Relaxed structures: ZrTi3N4

In ZrTi3N4, a fraction x of the Zr atoms was replaced by Hf. Every composition used one cell of 16 atoms with 2 of these sites, and the atoms and the lattice relaxed.

ZrTi3N4 (C2/m), relaxed in r2SCAN (VASP):
{"group": "C2/m", "cell": {"a": 5.301, "b": 3.062, "c": 10.17, "beta": 99.91}, "sites": [["N", "4i", 0.1201, 0, 0.3603], ["N", "4i", 0.1265, 0.5, 0.8795], ["Ti", "2a", 0, 0, 0], ["Ti", "4i", 0.2473, 0.5, 0.2416], ["Zr", "2d", 0, 0.5, 0.5]]}

ZrTi3N4 (C2/m), relaxed in PBE (Quantum ESPRESSO):
{"group": "C2/m", "cell": {"a": 5.312, "b": 3.068, "c": 10.182, "beta": 99.92}, "sites": [["N", "4i", 0.1202, 0, 0.3605], ["N", "4i", 0.1265, 0.5, 0.8795], ["Ti", "2a", 0, 0, 0], ["Ti", "4i", 0.2473, 0.5, 0.2415], ["Zr", "2d", 0, 0.5, 0.5]]}

ZrTi3N4 (C2/m), relaxed in optB88-vdW (CP2K):
{"group": "C2/m", "cell": {"a": 5.321, "b": 3.074, "c": 10.2, "beta": 99.95}, "sites": [["N", "4i", 0.1197, 0, 0.3598], ["N", "4i", 0.1268, 0.5, 0.8797], ["Ti", "2a", 0, 0, 0], ["Ti", "4i", 0.2468, 0.5, 0.2411], ["Zr", "2d", 0, 0.5, 0.5]]}

HfZrTi6N8 (P2/m), relaxed in PBE (Quantum ESPRESSO):
{"group": "P2/m", "cell": {"a": 5.314, "b": 3.068, "c": 10.147, "beta": 99.98}, "sites": [["Hf", "1f", 0, 0.5, 0.5], ["N", "2m", 0.1177, 0, 0.3641], ["N", "2m", 0.3731, 0, 0.1209], ["N", "2n", 0.1258, 0.5, 0.8792], ["N", "2n", 0.3752, 0.5, 0.6377], ["Ti", "1a", 0, 0, 0], ["Ti", "1e", 0.5, 0.5, 0], ["Ti", "2m", 0.2536, 0, 0.7589], ["Ti", "2n", 0.2488, 0.5, 0.2422], ["Zr", "1g", 0.5, 0, 0.5]]}

HfZrTi6N8 (P2/m), relaxed in optB88-vdW (CP2K):
{"group": "P2/m", "cell": {"a": 5.323, "b": 3.072, "c": 10.143, "beta": 100.04}, "sites": [["Hf", "1f", 0, 0.5, 0.5], ["N", "2m", 0.1162, 0, 0.3655], ["N", "2m", 0.3729, 0, 0.121], ["N", "2n", 0.1257, 0.5, 0.8792], ["N", "2n", 0.373, 0.5, 0.6372], ["Ti", "1a", 0, 0, 0], ["Ti", "1e", 0.5, 0.5, 0], ["Ti", "2m", 0.2538, 0, 0.7591], ["Ti", "2n", 0.2488, 0.5, 0.2423], ["Zr", "1g", 0.5, 0, 0.5]]}

HfTi3N4 (C2/m), relaxed in r2SCAN (VASP):
{"group": "C2/m", "cell": {"a": 5.296, "b": 3.059, "c": 10.087, "beta": 99.99}, "sites": [["Hf", "2d", 0, 0.5, 0.5], ["N", "4i", 0.1226, 0, 0.3673], ["N", "4i", 0.1262, 0.5, 0.8786], ["Ti", "2a", 0, 0, 0], ["Ti", "4i", 0.2478, 0.5, 0.2422]]}

HfTi3N4 (C2/m), relaxed in PBE (Quantum ESPRESSO):
{"group": "C2/m", "cell": {"a": 5.312, "b": 3.069, "c": 10.12, "beta": 99.99}, "sites": [["Hf", "2d", 0, 0.5, 0.5], ["N", "4i", 0.1221, 0, 0.3658], ["N", "4i", 0.1263, 0.5, 0.8789], ["Ti", "2a", 0, 0, 0], ["Ti", "4i", 0.2476, 0.5, 0.2416]]}

HfTi3N4 (C2/m), relaxed in optB88-vdW (CP2K):
{"group": "C2/m", "cell": {"a": 5.314, "b": 3.07, "c": 10.102, "beta": 100.05}, "sites": [["Hf", "2d", 0, 0.5, 0.5], ["N", "4i", 0.1228, 0, 0.368], ["N", "4i", 0.1264, 0.5, 0.8786], ["Ti", "2a", 0, 0, 0], ["Ti", "4i", 0.2475, 0.5, 0.2419]]}
